Relaxed structures: Hf2ZrTiO8

A uniaxial stress strained Hf2ZrTiO8 along [010]. Positive strain is tensile. Indices refer to the conventional cell of the ordered crystal (Pm). The atoms and the rest of the lattice relaxed, so that the only stress is the imposed one.

Hf2ZrTiO8 (Pm), -1.6% uniaxial strain along [010], relaxed in PBEsol (VASP):
{"group": "Pm", "cell": {"a": 5.329, "b": 3.338, "c": 7.634, "beta": 104.76}, "sites": [["Hf", "1a", 0.9853, 0, 0.0419], ["Hf", "1b", 0.5176, 0.5, 0.7043], ["O", "1a", 0.3178, 0, 0.7365], ["O", "1a", 0.3257, 0, 0.2494], ["O", "1a", 0.8179, 0, 0.7507], ["O", "1a", 0.8246, 0, 0.2648], ["O", "1b", 0.1464, 0.5, 0.5118], ["O", "1b", 0.1807, 0.5, 0.0008], ["O", "1b", 0.682, 0.5, 0.4933], ["O", "1b", 0.6936, 0.5, 0.9883], ["Ti", "1a", 0.9781, 0, 0.5467], ["Zr", "1b", 0.5303, 0.5, 0.2116]]}

Hf2ZrTiO8 (Pm), -0.8% uniaxial strain along [010], relaxed in PBEsol (VASP):
{"group": "Pm", "cell": {"a": 5.325, "b": 3.365, "c": 7.604, "beta": 104.65}, "sites": [["Hf", "1a", 0.986, 0, 0.0416], ["Hf", "1b", 0.5164, 0.5, 0.7047], ["O", "1a", 0.3187, 0, 0.7358], ["O", "1a", 0.3271, 0, 0.2484], ["O", "1a", 0.8178, 0, 0.7504], ["O", "1a", 0.8251, 0, 0.265], ["O", "1b", 0.1454, 0.5, 0.5128], ["O", "1b", 0.1799, 0.5, 0.0012], ["O", "1b", 0.6811, 0.5, 0.4934], ["O", "1b", 0.6942, 0.5, 0.9885], ["Ti", "1a", 0.9784, 0, 0.5465], ["Zr", "1b", 0.53, 0.5, 0.2117]]}

Hf2ZrTiO8 (Pm), +0.8% uniaxial strain along [010], relaxed in PBEsol (VASP):
{"group": "Pm", "cell": {"a": 5.321, "b": 3.42, "c": 7.54, "beta": 104.41}, "sites": [["Hf", "1a", 0.9876, 0, 0.0409], ["Hf", "1b", 0.514, 0.5, 0.7054], ["O", "1a", 0.3205, 0, 0.7343], ["O", "1a", 0.3298, 0, 0.2462], ["O", "1a", 0.8179, 0, 0.7499], ["O", "1a", 0.8264, 0, 0.2655], ["O", "1b", 0.1433, 0.5, 0.5152], ["O", "1b", 0.1781, 0.5, 0.0018], ["O", "1b", 0.6789, 0.5, 0.4936], ["O", "1b", 0.6952, 0.5, 0.989], ["Ti", "1a", 0.9792, 0, 0.5462], ["Zr", "1b", 0.5291, 0.5, 0.212]]}

Hf2ZrTiO8 (Pm), +1.6% uniaxial strain along [010], relaxed in PBEsol (VASP):
{"group": "Pm", "cell": {"a": 5.32, "b": 3.447, "c": 7.509, "beta": 104.27}, "sites": [["Hf", "1a", 0.9884, 0, 0.0406], ["Hf", "1b", 0.5127, 0.5, 0.7058], ["O", "1a", 0.3214, 0, 0.7336], ["O", "1a", 0.3312, 0, 0.245], ["O", "1a", 0.818, 0, 0.7496], ["O", "1a", 0.8271, 0, 0.2658], ["O", "1b", 0.1423, 0.5, 0.5164], ["O", "1b", 0.1773, 0.5, 0.0022], ["O", "1b", 0.6777, 0.5, 0.4937], ["O", "1b", 0.6957, 0.5, 0.9893], ["Ti", "1a", 0.9796, 0, 0.546], ["Zr", "1b", 0.5286, 0.5, 0.2121]]}

Hf2ZrTiO8 (Pm), +1.6% uniaxial strain along [010], other dimensions held, relaxed in PBEsol (VASP):
{"group": "Pm", "cell": {"a": 5.324, "b": 3.447, "c": 7.571, "beta": 104.54}, "sites": [["Hf", "1a", 0.9875, 0, 0.0413], ["Hf", "1b", 0.5141, 0.5, 0.7051], ["O", "1a", 0.3223, 0, 0.7326], ["O", "1a", 0.3315, 0, 0.2441], ["O", "1a", 0.8192, 0, 0.7499], ["O", "1a", 0.8277, 0, 0.2658], ["O", "1b", 0.1418, 0.5, 0.5175], ["O", "1b", 0.1765, 0.5, 0.0034], ["O", "1b", 0.6764, 0.5, 0.4931], ["O", "1b", 0.6942, 0.5, 0.9888], ["Ti", "1a", 0.9794, 0, 0.5468], ["Zr", "1b", 0.5294, 0.5, 0.2117]]}
